Relaxed structures: YIn2AlN4

In YIn2AlN4, every N atom was replaced by P, As or Sb. Each began in the structure of YIn2AlN4, and the atoms and the lattice relaxed within its symmetry.

YIn2AlP4 (I4/mmm), unstable to distortion according to a learned potential, relaxed in PBEsol (VASP):
{"group": "I4/mmm", "cell": {"a": 5.479, "c": 10.649}, "sites": [["Al", "2a", 0, 0, 0], ["In", "4d", 0, 0.5, 0.25], ["P", "4c", 0, 0.5, 0], ["P", "4e", 0, 0, 0.2288], ["Y", "2b", 0, 0, 0.5]]}

YIn2AlAs4 (I4/mmm), unstable to distortion according to a learned potential, relaxed in PBEsol (VASP):
{"group": "I4/mmm", "cell": {"a": 5.657, "c": 11.062}, "sites": [["Al", "2a", 0, 0, 0], ["As", "4c", 0, 0.5, 0], ["As", "4e", 0, 0, 0.23], ["In", "4d", 0, 0.5, 0.25], ["Y", "2b", 0, 0, 0.5]]}

YIn2AlSb4 (I4/mmm), unstable to distortion according to a learned potential, relaxed in PBEsol (VASP):
{"group": "I4/mmm", "cell": {"a": 6.037, "c": 11.934}, "sites": [["Al", "2a", 0, 0, 0], ["In", "4d", 0, 0.5, 0.25], ["Sb", "4c", 0, 0.5, 0], ["Sb", "4e", 0, 0, 0.233], ["Y", "2b", 0, 0, 0.5]]}
